Magnetic moments of CsLi2FeO3 (Pmmn)

The starting structure is that of RbNa2BO3 (Pmmn), with B replaced by Fe, Rb replaced by Cs, and Na replaced by Li.

Method
VASP relaxed the atoms and the lattice in PBE+U, with PBE PAW potentials (Li_sv, O, Fe_pv, Cs_sv), a 520 eV cutoff, Gaussian smearing of 0.05 eV, U = 5.3 eV on Fe d and 4×4×3 k-points along the computed cell's own vectors. r2SCAN was run once at that geometry, with no U, from the same starting spins. The spins are collinear and spin–orbit coupling is left out, so no moment has an orbital part. An atom's moment is the part within a sphere round it, so the atoms' moments needn't add up to the cell's. In a test, such moments on V to Ni lay typically 0.2 to 0.4 μB from measured ordered moments. In a test, a search of spin orders like the one below ended with antiparallel spins for three in four known antiferromagnets, and with parallel ones for seven in eight ferromagnets.

Computing times, on virtual CPUs of a shared server
Method | k-points | Work | Runs | Total CPU time
PBE+U (VASP) | 4×4×3 | 1 cell of 14 atoms, relaxed | 8 | 3.8 h
r2SCAN (VASP) | 4×4×3 | 1 cell of 14 atoms, fixed geometry | 1 | 26 min
A total includes any relaxation, mostly from another method's geometry, and further runs for band edges, spin states, other properties or references, whose cells and meshes can differ.

A machine-learned potential finds that the relaxed structure, once disturbed, distorts and gains about 72 meV per atom or more. The atoms moved far, or the cell changed much in shape, as it relaxed. So its bonds may not be those of the starting structure. The PBE+U formation energy is against the pure elements, each relaxed by the same method but with no U on Fe. It includes the fitted corrections of Wang et al. (2021) that the Materials Project uses: −0.687 eV for each O and −2.256 eV for each Fe. In a test on known compounds, such values lay typically 0.05 eV per atom from measured enthalpies, and over 0.18 in one case of ten. It doesn't show whether the crystal is stable against other compounds.

Results
Property | Method and value
Net spin moment of the 14-atom cell | PBE+U gives 0.00 μB, r2SCAN gives 0.00 μB
Formation energy | PBE+U gives −1.722 eV/atom
Volume | PBE+U gives 18.96 Å³ per atom

In PBE+U the state given has antiparallel spins that cancel, and a gap at the computed k-points. Its spins started with sizes of 5 μB on Fe. The crystal was first relaxed from a start with parallel spins, and two other patterns of signs were then tried at that geometry. The lower lay 3 meV per atom of Fe below the first state, so it was relaxed in its turn and is the one given. The first had parallel spins, with a net moment of 10.00 μB for this cell. So small a difference leaves the true order open. The relaxation kept the symmetry of the atoms and their starting spins. Any distortions of under 0.02 Å were then averaged out.

Structure
The crystal is orthorhombic (Pmmn). Its 14-atom cell in extended XYZ format, in Å:
14
Lattice="5.9154 0 0 0 5.9368 0 0 0 7.5604" pbc="T T T"
Li 2.958 4.168 1.537
Li 2.958 1.769 1.537
Li 0 4.737 6.023
Li 0 1.2 6.023
O 1.43 0 5.686
O 1.528 2.968 1.875
O 2.958 0 0.964
O 0 2.968 6.596
O 4.387 2.968 1.875
O 4.486 0 5.686
Fe 2.958 0 6.688
Fe 0 2.968 0.873
Cs 2.958 2.968 4.701
Cs 0 0 2.859

Spin moments in μB, in the same order of atoms:
PBE+U: 0.00 0.00 0.00 0.00 0.19 −0.19 0.16 −0.16 −0.19 0.19 4.14 −4.14 0.00 0.00
r2SCAN: 0.00 0.00 0.00 0.00 0.25 −0.25 0.22 −0.22 −0.25 0.25 3.91 −3.91 0.00 0.00